Relaxed structures: Eu3Pt2

In Eu3Pt2, one Eu atom in 18 (10-fold site) was replaced by Sr or Nd. All runs used one cell of 30 atoms, in which the atoms and the lattice relaxed.

Eu3Pt2 (R-3), spin-polarized, relaxed in PBEsol:
{"group": "R-3", "cell": {"a": 8.813, "c": 17.059}, "sites": [["Eu", "3a", 0, 0, 0], ["Eu", "6c", 0, 0, 0.1992], ["Eu", "18f", 0.0071, 0.2594, 0.5934], ["Pt", "18f", 0.0206, 0.6145, 0.569]]}

Eu3Pt2 (R-3), spin-polarized, relaxed in r2SCAN:
{"group": "R-3", "cell": {"a": 8.966, "c": 17.386}, "sites": [["Eu", "3a", 0, 0, 0], ["Eu", "6c", 0, 0, 0.1986], ["Eu", "18f", 0.0079, 0.2608, 0.5934], ["Pt", "18f", 0.0199, 0.6141, 0.5689]]}

Sr substituting for Eu (10-fold site) in Eu3Pt2 (R-3), 1 in 18, spin-polarized, relaxed in PBEsol:
{"group": "R3", "cell": {"a": 8.845, "c": 34.098}, "sites": [["Eu", "3a", 0, 0, 0.0997], ["Eu", "3a", 0, 0, 0.4], ["Eu", "3a", 0, 0, 0.4995], ["Eu", "3a", 0, 0, 0.5998], ["Eu", "3a", 0, 0, 0.9998], ["Eu", "9b", 0.0076, 0.748, 0.7036], ["Eu", "9b", 0.0078, 0.7483, 0.2034], ["Eu", "9b", 0.0791, 0.405, 0.4631], ["Eu", "9b", 0.0805, 0.4067, 0.9634], ["Pt", "9b", 0.0211, 0.407, 0.7154], ["Pt", "9b", 0.0286, 0.4097, 0.2153], ["Pt", "9b", 0.068, 0.7185, 0.6186], ["Pt", "9b", 0.0715, 0.7181, 0.1179], ["Sr", "3a", 0, 0, 0.899]]}

Sr substituting for Eu (10-fold site) in Eu3Pt2 (R-3), 1 in 18, spin-polarized, relaxed in r2SCAN:
{"group": "R3", "cell": {"a": 8.995, "c": 34.779}, "sites": [["Eu", "3a", 0, 0, 0], ["Eu", "3a", 0, 0, 0.0994], ["Eu", "3a", 0, 0, 0.4004], ["Eu", "3a", 0, 0, 0.4996], ["Eu", "3a", 0, 0, 0.5994], ["Eu", "9b", 0.0082, 0.7472, 0.7036], ["Eu", "9b", 0.0086, 0.7475, 0.2034], ["Eu", "9b", 0.0784, 0.4037, 0.463], ["Eu", "9b", 0.0796, 0.4052, 0.9634], ["Pt", "9b", 0.0204, 0.4066, 0.7155], ["Pt", "9b", 0.0265, 0.4087, 0.2153], ["Pt", "9b", 0.0682, 0.7188, 0.6185], ["Pt", "9b", 0.0713, 0.7185, 0.1178], ["Sr", "3a", 0, 0, 0.8997]]}
